Monoclinic K2CdSnS3Se from first principles

This crystal was built from Ag2CdSnS3Se (Cm) by replacing Ag by K.

Our DFT code relaxed the cell in HSE06, with our DFT code's soft PAW datasets, plane waves to 420 eV, Gaussian smearing of 0.02 eV, and energies, forces and stresses corrected to twice the k-points along each axis by r2SCAN's change. A copy was also relaxed with r2SCAN (our DFT code) and the machine-learned potential PET-MAD-S 1.6.

Computing times, on virtual CPUs of a shared AMD EPYC server
Method | k-points | One run
HSE06 (our DFT code) | 3×3×2 | 68 s on 1 CPU
r2SCAN (our DFT code) | 5×5×4 | 93 s on 1 CPU
r2SCAN+D3(BJ) (VASP) | 5×5×4 | not given
PET-MAD-S 1.6 | n/a | under 1 s on 1 CPU
One run is the wall time to compute the 8-atom cell from scratch, at fixed geometry with those k-points, plus any analysis of its bands, orbitals and charges, which differs between methods. Semilocal runs correct the energies, forces and stresses of HSE06 (our DFT code) for a coarse k-mesh, and a single run's time leaves them out.

The cell's proportions changed by 45% as it relaxed. A machine-learned potential finds that this structure, once disturbed, distorts and gains at least 16 meV per atom. The formation energy's elemental references include the S8 molecule. The HSE06 k-mesh is coarse, which can put its gap about 0.05 eV off.

The crystal is monoclinic (Cm). Its primitive cell in extended XYZ format, in Å:
8
Lattice="3.9758 -4.0759 0.6033 3.9758 4.0759 0.6033 -3.0864 0 6.7585" pbc="T T T"
S 0.831 0 2.227
S 2.496 2.148 5.47
S 2.496 -2.148 5.47
Se 5.004 0 2.77
K 3.231 -2.032 0.792
K 3.231 2.032 0.792
Cd 2.634 0 4.086
Sn -1.246 0 3.469

Property | HSE06 | r2SCAN | PET-MAD-S 1.6
Band gap (eV) | 2.29 | 1.68 | n/a
Formation energy (eV/atom) | −0.911 | −0.987 | −0.999
Volume per atom (Å³) | 29.28 | 28.99 | 28.97
Harmonic-mean electron mass (m_e) | n/a | 0.290 | n/a
Highest TO phonon at Γ (cm⁻¹) | 349 | 344 | 341

In HSE06 the gap is indirect.

At 0 K, HSE06 finds no imaginary vibration at the zone centre, though PBEsol in our DFT code finds almost no stiffness against one strain.